Relaxed structures: FePt2Ni

In FePt2Ni, one Ni atom in 8 was replaced by Ge or Sn. All runs used one cell of 32 atoms, in which the atoms and the lattice relaxed.

Ge substituting for Ni in FePt2Ni (P4/mmm), 1 in 8, spin-polarized, relaxed in r2SCAN (VASP):
{"group": "I4/mmm", "cell": {"a": 7.759, "c": 14.519}, "sites": [["Fe", "8f", 0.25, 0.25, 0.25], ["Fe", "8h", 0.2394, 0.2394, 0], ["Ge", "2b", 0, 0, 0.5], ["Ni", "2a", 0, 0, 0], ["Ni", "4c", 0, 0.5, 0], ["Ni", "4d", 0, 0.5, 0.25], ["Ni", "4e", 0, 0, 0.251], ["Pt", "16n", 0, 0.2503, 0.1267], ["Pt", "16n", 0, 0.2515, 0.3764]]}

Ge substituting for Ni in FePt2Ni (P4/mmm), 1 in 8, spin-polarized, relaxed in PBEsol (VASP):
{"group": "I4/mmm", "cell": {"a": 7.67, "c": 14.461}, "sites": [["Fe", "8f", 0.25, 0.25, 0.25], ["Fe", "8h", 0.24, 0.24, 0], ["Ge", "2b", 0, 0, 0.5], ["Ni", "2a", 0, 0, 0], ["Ni", "4c", 0, 0.5, 0], ["Ni", "4d", 0, 0.5, 0.25], ["Ni", "4e", 0, 0, 0.251], ["Pt", "16n", 0, 0.25, 0.1266], ["Pt", "16n", 0, 0.2519, 0.3762]]}

Sn substituting for Ni in FePt2Ni (P4/mmm), 1 in 8, spin-polarized, relaxed in r2SCAN (VASP):
{"group": "I4/mmm", "cell": {"a": 7.781, "c": 14.631}, "sites": [["Fe", "8f", 0.25, 0.25, 0.25], ["Fe", "8h", 0.2369, 0.2369, 0], ["Ni", "2a", 0, 0, 0], ["Ni", "4c", 0, 0.5, 0], ["Ni", "4d", 0, 0.5, 0.25], ["Ni", "4e", 0, 0, 0.2506], ["Pt", "16n", 0, 0.2496, 0.1268], ["Pt", "16n", 0, 0.2552, 0.373], ["Sn", "2b", 0, 0, 0.5]]}

Sn substituting for Ni in FePt2Ni (P4/mmm), 1 in 8, spin-polarized, relaxed in PBEsol (VASP):
{"group": "I4/mmm", "cell": {"a": 7.688, "c": 14.584}, "sites": [["Fe", "8f", 0.25, 0.25, 0.25], ["Fe", "8h", 0.2378, 0.2378, 0.5], ["Ni", "2b", 0, 0, 0.5], ["Ni", "4c", 0, 0.5, 0], ["Ni", "4d", 0, 0.5, 0.25], ["Ni", "4e", 0, 0, 0.2495], ["Pt", "16n", 0, 0.2494, 0.3734], ["Pt", "16n", 0, 0.2555, 0.1271], ["Sn", "2a", 0, 0, 0]]}
